Relaxed structures: PtNi3Si4

One point defect at a time was put into PtNi3Si4: Si-on-Ni antisite (site 2 of 3); Si-on-Ni antisite (site 3 of 3); Pt-on-Ni antisite (site 3 of 3). The perfect cell has 32 atoms. Its lattice was held, and the atoms relaxed.

A neutral Si-on-Ni antisite (site 2 of 3) in PtNi3Si4 (Pm), 32-atom cell, relaxed in PBEsol:
32
Lattice="-5.2015 0 -5.6493 5.2253 0 -5.6711 5.2134 -6.8341 -0.0109" pbc="T T T"
Ni 2.593 -5.139 -9.586
Ni 2.591 -1.737 -9.577
Si 0.97 0 -9.205
Si 0.903 -3.435 -9.043
Si 4.405 -5.066 -8.137
Si -0.808 -1.768 -8.126
Pt 2.658 -3.448 -7.446
Pt -2.575 0 -7.389
Pt 2.589 0 -7.413
Si 0.027 0 -6.759
Ni 0.058 -3.438 -6.707
Ni 5.271 -3.396 -6.718
Si 1.626 -5.131 -6.057
Si 6.901 -5.035 -6.026
Si 1.687 -1.799 -6.015
Si -1.6 -3.404 -5.11
Si 3.613 -3.43 -5.121
Si 3.586 0 -5.122
Si -1.687 0 -5.02
Ni -0.066 -5.105 -4.621
Ni 5.166 -5.143 -4.595
Ni -0.047 -1.691 -4.584
Ni 5.148 -1.729 -4.632
Ni 2.579 -5.097 -3.917
Ni 2.581 -1.695 -3.926
Si 0.891 -3.399 -3.383
Si 0.886 0 -3.347
Si 4.358 -5.128 -2.394
Si -0.855 -1.706 -2.383
Pt 2.646 -3.386 -1.786
Ni 0.007 0 -1.047
Si 1.614 -1.703 -0.397

A neutral Si-on-Ni antisite (site 3 of 3) in PtNi3Si4 (Pm), 32-atom cell, relaxed in PBEsol:
32
Lattice="-5.2015 0 -5.6493 5.2253 0 -5.6711 5.2134 -6.8341 -0.0109" pbc="T T T"
Ni 2.586 -5.126 -9.626
Ni 2.581 -1.755 -9.592
Si 0.927 -0.007 -9.075
Si 0.882 -3.363 -8.975
Si 4.392 -5.126 -8.108
Si -0.826 -1.68 -8.063
Pt 2.663 -0.026 -7.47
Pt 2.663 -6.813 -7.441
Pt 2.663 -3.438 -7.441
Ni 5.256 -6.8 -6.714
Ni 5.256 -3.451 -6.714
Ni 0.057 -3.383 -6.682
Si 6.928 -5.126 -6.131
Si 1.606 -1.684 -6.066
Si 1.644 -5.126 -6.039
Si 3.521 -3.294 -5.162
Si -1.693 -0.123 -5.152
Si 8.819 -6.827 -5.131
Si -1.608 -3.424 -5.109
Ni -0.038 -5.126 -4.591
Si 5.101 -5.126 -4.61
Ni -0.067 -1.71 -4.591
Ni 5.146 -1.707 -4.602
Ni 2.712 -5.126 -3.971
Ni 2.569 -1.662 -3.932
Si 0.915 -3.411 -3.415
Si 0.87 -0.054 -3.314
Si -0.838 -1.737 -2.403
Si 4.383 -5.126 -2.265
Pt 2.651 -3.391 -1.81
Ni 0.045 -0.034 -1.022
Si 1.594 -1.733 -0.405

A neutral Pt-on-Ni antisite (site 3 of 3) in PtNi3Si4 (Pm), 32-atom cell, relaxed in PBEsol:
32
Lattice="-5.2015 0 -5.6493 5.2253 0 -5.6711 5.2134 -6.8341 -0.0109" pbc="T T T"
Ni 2.629 -5.126 -9.599
Ni 2.595 -1.72 -9.594
Si 6.134 -6.823 -9.072
Si 0.925 -3.32 -8.999
Si 4.383 -5.126 -8.075
Si -0.83 -1.7 -8.065
Pt 2.654 -0.033 -7.454
Pt 2.662 -3.417 -7.44
Pt -2.552 0 -7.429
Ni 0.046 -3.404 -6.696
Ni 5.257 -3.399 -6.735
Ni 0.044 -0.018 -6.725
Si 1.627 -5.126 -6.067
Si 6.936 -5.126 -6.135
Si 1.623 -1.703 -6.052
Si -1.624 -3.415 -5.109
Si 3.54 -3.371 -5.15
Si -1.673 -0.046 -5.139
Si 3.59 -0.002 -5.12
Ni -0.054 -5.126 -4.601
Pt 5.187 -5.126 -4.597
Ni -0.066 -1.737 -4.601
Ni 5.148 -1.68 -4.612
Ni 2.568 -5.126 -3.931
Ni 2.583 -1.697 -3.933
Si 0.909 -3.428 -3.401
Si 0.913 -0.097 -3.339
Si -0.842 -1.717 -2.404
Si 4.331 -5.126 -2.301
Pt 2.642 -3.384 -1.794
Ni 0.034 -0.013 -1.036
Si 1.611 -1.714 -0.392
